Computed properties of Pb2Zn2S3Te (Amm2)

Pb2Zn2S3Te was derived from Pb2Cd2S3Te (Amm2; itself made from CdS by substitution) by replacing Cd by Zn.

Method
HSE06: hybrid DFT (VASP), gave the structure
r2SCAN: meta-GGA DFT (VASP), relaxed for itself
PET-MAD-S 1.6: machine-learned potential, relaxed for itself

Computing times, on virtual CPUs of a shared Intel Xeon server
Method | k-points | One run
HSE06 (VASP) | 4×2×2 | not given
r2SCAN (VASP) | 5×3×3 | not given
GLLB-SC (GPAW) | 5×3×3 | 52 s on 2 CPUs
HSE12 (VASP) | 3×2×2 | not given
PET-MAD-S 1.6 | n/a | under 1 s on 1 CPU
One run is the wall time to compute the 8-atom cell from scratch, at fixed geometry with those k-points, plus any analysis of its bands, orbitals and charges, which differs between methods. Semilocal runs correct the energies, forces and stresses of HSE06 (VASP) for a coarse k-mesh, and a single run's time leaves them out.

A machine-learned potential finds that this structure, once disturbed, distorts and gains at least 61 meV per atom. Spin-orbit coupling is left out of the properties listed below, though the crystal holds Pb and Te. The formation energy's elemental references include the S8 molecule. The HSE06 k-mesh is coarse, which can put its gap about 0.05 eV off.

Structure
data_Pb2Zn2S3Te
_symmetry_space_group_name_H-M 'Amm2'
_symmetry_Int_Tables_number 38
_cell_length_a 4.121
_cell_length_b 9.19
_cell_length_c 11.848
_cell_angle_alpha 90
_cell_angle_beta 90
_cell_angle_gamma 90
loop_
_atom_site_label
_atom_site_fract_x
_atom_site_fract_y
_atom_site_fract_z
S1 0 0.2045 0.1455
S2 0.5 0 0.8007
Zn1 0.5 0.2316 0.2417
Te1 0.5 0 0.3836
Pb1 0 0 0.968
Pb2 0 0 0.5734

Stability
At 0 K, PET-MAD-S 1.6 finds a vibration that is very soft or unstable.

Properties
Property | Method and value
Band gap (eV) | HSE06 gives 0.98, r2SCAN gives 0.57
Formation energy (eV/atom) | HSE06 gives −0.478, r2SCAN gives −0.527, PET-MAD-S 1.6 gives −0.562
Volume per atom (Å³) | HSE06 gives 28.04, r2SCAN gives 27.79, PET-MAD-S 1.6 gives 27.73
Harmonic-mean electron mass (m_e) | HSE06 gives 0.453, r2SCAN gives 0.442

In HSE06 the gap is indirect. PBEsol in the program VASP disagrees on the band gap, giving 0.21 eV. SG4 typically makes a semiconductor's gap 1.2 eV too narrow. SG4 in the program VASP disagrees on the band gap, giving 0.22 eV.